Computed properties of NaPSe3 (C2/m)

The starting structure is a calculated one, made by putting other elements into a structure from the Materials Project or the Crystallography Open Database and relaxing it with the learned potential PET-OMat.

Structure relaxed by HSE06 in the program VASP. Also run on that structure: revTPSS (VASP). Relaxed separately: r2SCAN (VASP) and the machine-learned potential SevenNet-l3i5+D3(BJ).

Computing times, on virtual CPUs of a shared AMD EPYC server
Method | k-points | One run
HSE06 (VASP) | 3×3×3 | 6.5 min on 6 CPUs
r2SCAN (VASP) | 4×4×4 | 3.7 min on 2 CPUs
revTPSS (VASP) | 4×4×4 | 5.9 min on 1 CPU
TASK (VASP) | 4×4×4 | 4.5 min on 1 CPU
HSEsol (VASP) | 2×2×2 | 2.4 min on 2 CPUs
SevenNet-l3i5+D3(BJ) | n/a | under 1 s on 1 CPU
One run is the wall time to compute the 10-atom cell from scratch, at fixed geometry with those k-points, plus any analysis of its bands, orbitals and charges, which differs between methods. Semilocal runs correct the energies, forces and stresses of HSE06 (VASP) for a coarse k-mesh, and a single run's time leaves them out.

The formation energy's elemental references include orthorhombic P. The HSE06 k-mesh is coarse, which can put its gap about 0.05 eV off.

data_NaPSe3
_symmetry_space_group_name_H-M 'C2/m'
_symmetry_Int_Tables_number 12
_cell_length_a 11.774
_cell_length_b 8.154
_cell_length_c 6.898
_cell_angle_alpha 90
_cell_angle_beta 123.94
_cell_angle_gamma 90
loop_
_atom_site_label
_atom_site_fract_x
_atom_site_fract_y
_atom_site_fract_z
Na1 0 0.2372 0
P1 0.1553 0 0.5911
Se1 0 0.205 0.5
Se2 0.2172 0 0.3496
Se3 0.6891 0 0.0437

Na has 4 Se at 2.98 to 3.03 Å; P has 4 Se at 2.13 to 2.29 Å.

Property | Method and value
Band gap (eV) | HSE06 gives 2.18, r2SCAN gives 1.49, revTPSS gives 1.43
Formation energy (eV/atom) | HSE06 gives −0.504, r2SCAN gives −0.533, SevenNet-l3i5+D3(BJ) gives −0.432
Volume per atom (Å³) | HSE06 gives 27.47, r2SCAN gives 26.76, SevenNet-l3i5+D3(BJ) gives 25.00
Highest TO phonon at Γ (cm⁻¹) | SevenNet-l3i5+D3(BJ) gives 442

In HSE06 the gap is indirect; the valence edge is mainly Se p.

At 0 K, PBEsol in the program VASP finds almost no stiffness against one strain.